Relaxed structures: Ti2CoCu

Films of Ti2CoCu with (010) faces were cut to different thicknesses. Each has the bulk's composition, and bare surfaces. Indices refer to the conventional cell of the ordered crystal (P21/m). On the tetragonal axes of the simpler crystal in which Co and Cu aren't told apart, (010) is of the type {100}. The in-plane lattice was held at the bulk's, and all atoms relaxed.

The (010) surface of Ti2CoCu (P21/m), 4.5 Å film, relaxed in LDA:
12
Lattice="6.4155 0 0 -2.8944 5.3766 0 0 0 16.0105" pbc="T T F"
Cu 4.761 1.559 6.465
Ti 0.752 2.972 6.521
Ti 1.814 0.208 6.629
Co 3.333 4.505 6.818
Co 0.272 1.308 8.005
Ti 2.884 2.442 8.005
Cu -1.175 3.448 8.005
Ti 1.38 5.074 8.005
Co 3.333 4.505 9.192
Ti 1.814 0.208 9.381
Cu 4.761 1.559 9.546
Ti 0.752 2.972 9.489

The (010) surface of Ti2CoCu (P21/m), 6.0 Å film, relaxed in LDA:
16
Lattice="6.4155 0 0 -2.8944 5.3766 0 0 0 17.5158" pbc="T T F"
Ti 3.125 4.04 6.148
Ti 2.117 1.196 6.787
Cu 4.882 1.9 6.837
Co 1.105 3.175 6.805
Cu -0.979 4.125 7.316
Co 0.121 0.282 7.588
Ti 1.425 5.113 8.077
Ti 3.199 2.971 8.65
Ti 0.322 2.406 8.866
Ti 2.096 0.263 9.438
Co 3.4 5.095 9.928
Cu 4.5 1.252 10.2
Co 2.416 2.201 10.711
Cu -1.361 3.476 10.679
Ti 1.404 4.181 10.729
Ti 0.396 1.337 11.368

The (010) surface of Ti2CoCu (P21/m), 7.5 Å film, relaxed in LDA:
20
Lattice="6.4155 0 0 -2.8944 5.3766 0 0 0 19.021" pbc="T T F"
Cu 4.672 1.603 6.489
Ti 0.778 2.99 6.493
Ti 1.908 0.242 6.613
Co 3.273 4.424 6.922
Co 0.308 1.255 7.778
Cu -1.174 3.512 7.933
Ti 2.885 2.441 8.069
Ti 1.405 5.072 8.061
Ti 1.865 0.243 9.511
Cu 4.889 1.638 9.511
Ti 0.676 2.907 9.511
Co 3.227 4.399 9.511
Ti 2.885 2.441 10.952
Ti 1.405 5.072 10.96
Cu -1.174 3.512 11.088
Co 0.308 1.255 11.243
Co 3.273 4.424 12.099
Ti 1.908 0.242 12.408
Cu 4.672 1.603 12.532
Ti 0.778 2.99 12.528

The (010) surface of Ti2CoCu (P21/m), 9.0 Å film, relaxed in LDA:
24
Lattice="6.4155 0 0 -2.8944 5.3766 0 0 0 20.5263" pbc="T T F"
Cu 4.69 1.658 6.49
Ti 0.678 2.996 6.542
Ti 1.858 0.254 6.595
Co 3.279 4.43 6.852
Co 0.293 1.235 7.827
Ti 2.857 2.487 8.022
Cu -1.21 3.55 8.011
Ti 1.438 5.091 8.062
Ti 1.967 0.318 9.461
Co 3.152 4.405 9.466
Cu 4.828 1.659 9.572
Ti 0.665 2.904 9.552
Ti 2.856 2.472 10.974
Cu -1.307 3.717 10.954
Co 0.369 0.972 11.061
Ti 1.554 5.059 11.065
Ti 2.083 0.285 12.464
Cu 4.732 1.826 12.515
Ti 0.664 2.89 12.504
Co 3.228 4.142 12.699
Co 0.242 0.946 13.675
Ti 1.663 5.123 13.931
Ti 2.843 2.38 13.984
Cu -1.169 3.718 14.036
